Monoclinic Ba2EuCu6Al3 from first principles

Ba2EuCu6Al3 was built from BaCu2Al (R-3m) by replacing 33.3% of the Ba by Eu in an ordered pattern.

How was it computed?
We optimised the atoms and lattice with plane-wave PBEsol, keeping the symmetry. For comparison we relaxed it with the hybrid HSE06.

Computing times, on virtual CPUs of a shared AMD EPYC server
Method | k-points | One run
PBEsol | 6×5×5 | 95 s on 2 CPUs
r2SCAN | 6×5×5 | 3.1 min on 2 CPUs
HSE06 | 6×5×5 | 1.8 min on 16 CPUs
HISS | 6×5×5 | 1.9 min on 16 CPUs
One run is the wall time to compute the 12-atom cell from scratch, at fixed geometry with those k-points, plus any analysis of its bands, orbitals and charges, which differs between methods.

PBEsol: This metal's shear constants change too much with the k-mesh or smearing to give. PBEsol: Without U the 4f levels lie too near the Fermi level. HSE06: An open 4f shell can settle in one of several states, which need not be the lowest. HSE06 tends to make a metal's bands too wide and its moments too large, so a GGA is often nearer to measurement. Bulk Ba2EuCu6Al3 was computed with parallel spins. At its relaxed geometry under PBEsol, the lower of two antiparallel starts ends within 15 meV per magnetic atom, so the true order is left open.

Where are the atoms?
The crystal is monoclinic (C2/m). Its primitive cell in fractional coordinates:
a, b, c = 5.913, 7.41, 7.408 Å; α, β, γ = 59.99°, 102.18°, 114.94°
Al 0.5 0.1666 0.6669
Al 0.5 0.5 0
Al 0.5 0.8334 0.3331
Cu 0.5474 0.1816 0
Cu 0.5665 0.5237 0.3319
Cu 0.5665 0.8556 0.6681
Cu 0.4335 0.1444 0.3319
Cu 0.4335 0.4763 0.6681
Cu 0.4526 0.8184 0
Eu 0 0 0
Ba 0 0.3331 0.3338
Ba 0 0.6669 0.6662

What does the calculation predict?
Method | Formation energy (eV/atom) | Spin moment per atom (μB) | Volume per atom (Å³) | Bulk modulus (GPa)
PBEsol | −0.197 | 0.59 | 21.24 | 57
HSE06 | −0.221 | 0.64 | 22.75 | n/a

It has no band gap in PBEsol. It has none in HSE06 or HISS either.

What is known of its stability?
At 0 K, PBEsol finds no imaginary vibration at the zone centre. Its PBEsol energy of mixing from BaCu2Al and EuCu2Al in the R-3m structure is +18 meV/atom.